Computed properties of MgAuZn2 (P4/mmm)

MgAuZn2 was built from MgPdZn2 (P4/mmm) by replacing Pd by Au.

r2SCAN: meta-GGA DFT (our DFT code), gave the structure
HSE06: hybrid DFT (our DFT code), relaxed for itself

Computing times, on virtual CPUs of a shared AMD EPYC server
Method | k-points | One run
r2SCAN (our DFT code) | 10×10×9 | 23 s on 1 CPU
MS2 (GPAW) | 10×10×9 | not given
HSE06 (our DFT code) | 8×8×7 | 50 s on 2 CPUs
HISS (our DFT code) | 8×8×7 | 49 s on 2 CPUs
One run is the wall time to compute the 4-atom cell from scratch, at fixed geometry with those k-points, plus any analysis of its bands, orbitals and charges, which differs between methods.

The plasma energy is the unscreened one, from the bands' slopes on the Fermi surface, which was sampled on a fine grid of its own, and not on the k-mesh. It is not the plasmon's energy, which is shifted by transitions between bands. Among metals that have been measured, Drude fits to optical data mostly come within 10% of such values for simple and noble metals. They are up to about 40% lower for transition metals and their compounds, and lower still for strongly correlated ones. The mean over directions is a root mean square. Spin-orbit coupling can matter with Au: in tests on metals with 5d elements, it lowered the plasma energy by 5% typically and 17% at most. The resistivity is only the part that phonons cause in a perfect, ordered crystal, by the Boltzmann equation with harmonic phonons and no thermal expansion. In tests, half of 74 compounds measured 1.1 to 2 times r2SCAN's value, or 1.2 to 2.1 times PBEsol's, in part from their defects. A quarter measured more, carbides often several times as much, and a few about a third less than was computed. Spin-orbit coupling is left out, and can matter with Au: in tests with Ta, W, Re, Ir and Pt, leaving it out put the resistivity 4 to 36% low. The mean over directions is the inverse of the mean conductivity, and is near a polycrystal's value. HSE06 tends to make a metal's bands too wide and its moments too large, so a GGA is often nearer to measurement.

data_MgAuZn2
_symmetry_space_group_name_H-M 'P4/mmm'
_symmetry_Int_Tables_number 123
_cell_length_a 3.961
_cell_length_b 3.961
_cell_length_c 4.058
_cell_angle_alpha 90
_cell_angle_beta 90
_cell_angle_gamma 90
loop_
_atom_site_label
_atom_site_fract_x
_atom_site_fract_y
_atom_site_fract_z
Mg1 0 0 0
Zn1 0 0.5 0.5
Au1 0.5 0.5 0

Method | Formation energy (eV/atom) | Volume per atom (Å³) | Resistivity from phonons at 300 K (mean over directions), in μΩ cm | Drude plasma energy (mean over directions), in eV
r2SCAN | −0.247 | 15.92 | 6.70 | 9.08
HSE06 | −0.246 | 16.41 | n/a | n/a

It has no band gap in r2SCAN. It has none in HSE06 or HISS either.

At 0 K, r2SCAN finds no imaginary vibration in a supercell of 192 atoms, though the machine-learned potential SevenNet-0 finds a vibration that is very soft or unstable.